Magnetic moments of DyLaNi10 (Immm)

The starting structure is that of LaCo5 (Imm2), with the La on one of its sites replaced by Dy, and Co replaced by Ni.

VASP relaxed the atoms and the lattice in PBE, with PBE PAW potentials (Ni_pv, La, Dy_3), a 520 eV cutoff, Gaussian smearing of 0.1 eV and 6×6×6 k-points along the computed cell's own vectors. The spins are collinear and spin–orbit coupling is left out, so no moment has an orbital part. An atom's moment is the part within a sphere round it, so the atoms' moments needn't add up to the cell's. In a test, a search of spin orders like the one below ended with antiparallel spins for three in four known antiferromagnets, and with parallel ones for seven in eight ferromagnets.

Computing times, on virtual CPUs of a shared server
Method | k-points | Work | Runs | Total CPU time
PBE (VASP) | 6×6×6 | 1 cell of 12 atoms, relaxed | 6 | 16 h
A total includes any relaxation, mostly from another method's geometry, and further runs for band edges, spin states, other properties or references, whose cells and meshes can differ.

The 4f electrons of Dy are frozen in the core, as in Dy³⁺, so no computed moment includes theirs. By Hund's rules the free ion has 10 μB, from spin and orbit together, and a crystal's field can lower that. The PBE formation energy is against the pure elements, each relaxed by the same method, and has no fitted corrections. In a test on known compounds, such values lay typically 0.05 eV per atom from measured enthalpies, and over 0.18 in one case of ten. It doesn't show whether the crystal is stable against other compounds.

The crystal is orthorhombic (Immm). Its 12-atom cell in fractional coordinates:
a, b, c = 6.319, 6.319, 6.319 Å; α, β, γ = 102.24°, 95.2°, 134.22°
Ni 0.6534 0.9817 0.6717
Ni 0.3099 0.9817 0.3283
Ni 0.3195 0.4817 0.8378
Ni 0.6438 0.4817 0.1622
Ni 0.4817 0.7313 0.2496
Ni 0.4817 0.232 0.7504
Ni 0.9817 0.4817 0
Ni 0.4817 0.9817 0
Ni 0.4817 0.4817 0.5
Ni 0.9817 0.9817 0.5
La 0.9817 0.4817 0.5
Dy 0.9817 0.9817 0

Spin moments in μB, without the 4f electrons of Dy, in the same order of atoms:
PBE: 0.28 0.28 0.31 0.31 0.38 0.38 0.38 0.38 0.38 0.38 −0.06 −0.09

Net spin moment of the 12-atom cell, without the 4f electrons of Dy: PBE gives 3.05 μB
Formation energy: PBE gives −0.306 eV/atom
Volume: PBE gives 13.85 Å³ per atom

In PBE the state given has parallel spins, and no gap or one of under 0.1 eV. Its spins started with sizes of 1.5 μB on Ni. The crystal was first relaxed from a start with parallel spins, and two other patterns of signs were then tried at that geometry. The first state is the one given. The nearest other had no atom with a moment of 0.1 μB or more, with a net moment of 0.00 μB for this cell, and lay 6 meV per atom of Ni above it. So small a difference leaves the true order open. The relaxation kept the symmetry of the atoms and their starting spins. Any distortions of under 0.02 Å were then averaged out. The crystal started in the space group Imm2 and ended in Immm.